Relaxed structures: Mg6SnAs

One point defect at a time was put into Mg6SnAs: Mg vacancy (next to 10 Mg and 2 Sn); Mg vacancy (next to 2 As and 10 Mg). The perfect cell has 32 atoms. Its lattice was held, and the atoms relaxed.

Mg6SnAs (Amm2), relaxed in PBEsol (VASP):
{"group": "Amm2", "cell": {"a": 5.095, "b": 5.979, "c": 11.555}, "sites": [["As", "2b", 0.5, 0, 0.3867], ["Mg", "2a", 0, 0, 0.6708], ["Mg", "2b", 0.5, 0, 0.8255], ["Mg", "4d", 0, 0.2447, 0.4024], ["Mg", "4e", 0.5, 0.2496, 0.0852], ["Sn", "2a", 0, 0, 0.1419]]}

A neutral Mg vacancy (next to 10 Mg and 2 Sn) in Mg6SnAs (Amm2), 32-atom cell, relaxed in PBEsol (VASP):
{"group": "Cmm2", "cell": {"a": 10.19, "b": 11.957, "c": 11.555}, "sites": [["As", "4c", 0.25, 0.25, 0.8892], ["As", "4d", 0.2315, 0, 0.4061], ["Mg", "2b", 0, 0.5, 0.6846], ["Mg", "4c", 0.25, 0.25, 0.3324], ["Mg", "4d", 0.2458, 0.5, 0.8483], ["Mg", "4e", 0, 0.124, 0.408], ["Mg", "4e", 0, 0.1316, 0.8256], ["Mg", "4e", 0, 0.2399, 0.1716], ["Mg", "4e", 0, 0.3671, 0.9162], ["Mg", "4e", 0, 0.3806, 0.3936], ["Mg", "8f", 0.2322, 0.1228, 0.6108], ["Mg", "8f", 0.2487, 0.3739, 0.0922], ["Sn", "2a", 0, 0, 0.0604], ["Sn", "2b", 0, 0.5, 0.1518], ["Sn", "4e", 0, 0.2695, 0.6193]]}

A neutral Mg vacancy (next to 2 As and 10 Mg) in Mg6SnAs (Amm2), 32-atom cell, relaxed in PBEsol (VASP):
{"group": "Cmm2", "cell": {"a": 10.19, "b": 11.957, "c": 11.555}, "sites": [["As", "2a", 0, 0, 0.3747], ["As", "2b", 0, 0.5, 0.4464], ["As", "4e", 0, 0.2299, 0.8917], ["Mg", "2a", 0, 0, 0.8137], ["Mg", "4c", 0.25, 0.25, 0.1656], ["Mg", "4d", 0.2462, 0.5, 0.6443], ["Mg", "4e", 0, 0.1233, 0.1045], ["Mg", "4e", 0, 0.129, 0.5724], ["Mg", "4e", 0, 0.2846, 0.3252], ["Mg", "4e", 0, 0.3664, 0.6961], ["Mg", "4e", 0, 0.3731, 0.0704], ["Mg", "8f", 0.2397, 0.3742, 0.8827], ["Mg", "8f", 0.24, 0.1216, 0.3931], ["Sn", "4c", 0.25, 0.25, 0.6251], ["Sn", "4d", 0.243, 0.5, 0.123]]}
